Tetragonal PbMgSSe from first principles

This crystal was derived from PbSnSSe (P4/mmm; itself made from PbS by substitution) by replacing Sn by Mg.

Method
The geometry is from PBE (Quantum ESPRESSO, 60 Ry cutoff) under symmetry constraints. Single-point runs followed with LAK (VASP). Values from the machine-learned potential SevenNet-l3i5 follow a separate relaxation.

Computing times, on virtual CPUs of a shared server
Method | k-points | One run
PBE (Quantum ESPRESSO) | 9×9×6 | 1.9 min on 2 CPUs
LAK (VASP) | 9×9×6 | not given
SevenNet-l3i5 | n/a | under 1 s on 1 CPU
One run is the wall time to compute the 4-atom cell from scratch, at fixed geometry with those k-points, plus any analysis of its bands, orbitals and charges, which differs between methods.

A machine-learned potential finds that this structure, once disturbed, distorts and gains at least 95 meV per atom. Spin-orbit coupling is left out of the properties listed below, though the crystal holds Pb. The formation energy's elemental references include the S8 molecule.

Properties
Property | Method and value
Band gap (eV) | PBE gives 0.00, LAK gives 0.15
Formation energy (eV/atom) | PBE gives −0.774, SevenNet-l3i5 gives −0.769
Volume per atom (Å³) | PBE gives 24.79, SevenNet-l3i5 gives 24.62
Bulk modulus (GPa) | SevenNet-l3i5 gives 58

It has no band gap in PBE.

Stability
At 0 K, SevenNet-l3i5 finds it unstable, with imaginary vibration at the zone centre (down to 125i cm⁻¹).

Structure
Tetragonal, P4/mmm (No. 123), with a = 4.158 Å, c = 5.736 Å
S 1c (1/2, 1/2, 0)
Se 1b (0, 0, 1/2)
Mg 1a (0, 0, 0)
Pb 1d (1/2, 1/2, 1/2)

Mg has 4 S at 2.94 and 2 Se at 2.87 Å; Pb has 2 S at 2.87 and 4 Se at 2.94 Å.